Computed properties of Sc3Pd12In (P4/mmm)

The starting structure is a calculated one from the Alexandria database (agm005905609).

We optimised the atoms and lattice with plane-wave r2SCAN in our DFT code, keeping the symmetry. We then ran TM (VASP) on the result. For comparison we relaxed it with PBEsol (our DFT code) and the machine-learned potential MACE-MPA-0.

Computing times, on virtual CPUs of a shared AMD EPYC server
Method | k-points | One run
r2SCAN (our DFT code) | 9×9×2 | 64 s on 2 CPUs
r2SCAN (VASP) | 9×9×2 | not given
PBEsol (our DFT code) | 9×9×2 | 83 s on 1 CPU
TM (VASP) | 9×9×2 | not given
r2SCAN+SOC (our DFT code) | 9×9×2 | 1.7 min on 6 CPUs
HSE06 (our DFT code) | 9×9×2 | 73 s on 12 CPUs
MACE-MPA-0 | n/a | under 1 s on 1 CPU
One run is the wall time to compute the 16-atom cell from scratch, at fixed geometry with those k-points, plus any analysis of its bands, orbitals and charges, which differs between methods.

TM is Tao and Mo's meta-GGA, which comes from an expansion of the density matrix. The density of states is a broadened average over interpolated bands, and can be 20% or more from the value at the Fermi level itself.

The crystal is tetragonal (P4/mmm). Its primitive cell in POSCAR format:
Sc3Pd12In
1.0
3.9802 0 0
0 3.9802 0
0 0 15.9262
Sc Pd In
3 12 1
Direct
0 0 0
0 0 0.2497
0 0 0.7503
0.5 0.5 0
0.5 0.5 0.5
0.5 0.5 0.2484
0.5 0.5 0.7516
0 0.5 0.1242
0 0.5 0.8758
0.5 0 0.1242
0.5 0 0.8758
0 0.5 0.3729
0 0.5 0.6271
0.5 0 0.3729
0.5 0 0.6271
0 0 0.5

At 0 K, PBEsol finds no imaginary vibration at the zone centre.

Property | Method and value
Formation energy (eV/atom) | r2SCAN gives −0.787, PBEsol gives −0.762, MACE-MPA-0 gives −0.753
Bulk modulus (GPa) | PBEsol gives 169, MACE-MPA-0 gives 132
Density of states within 0.4 eV of E_F (states/eV per atom) | r2SCAN gives 0.64, PBEsol gives 0.70, TM gives 0.70
Shear modulus (GPa) | PBEsol gives 63, MACE-MPA-0 gives 53

The hybrid HSE06 in our DFT code disagrees on the density of states within 0.4 eV of E_F, giving 0.41 states/eV per atom.